Relaxed structures: TaNb2N3

In TaNb2N3, every N atom was replaced by C or P. Each began in the structure of TaNb2N3, and the atoms and the lattice relaxed within its symmetry.

TaNb2N3 (P-3m1), unstable to distortion according to a learned potential, relaxed in PBE (VASP):
{"group": "P-3m1", "cell": {"a": 3.131, "c": 7.634}, "sites": [["N", "1a", 0, 0, 0], ["N", "2d", "1/3", "2/3", 0.3387], ["Nb", "2d", "1/3", "2/3", 0.8324], ["Ta", "1b", 0, 0, 0.5]]}

TaNb2C3 (P-3m1), held on the lattice of TaNb2N3, relaxed in PBE (VASP):
{"group": "P-3m1", "cell": {"a": 3.131, "c": 7.634}, "sites": [["C", "1a", 0, 0, 0], ["C", "2d", "1/3", "2/3", 0.3348], ["Nb", "2d", "1/3", "2/3", 0.8343], ["Ta", "1b", 0, 0, 0.5]]}
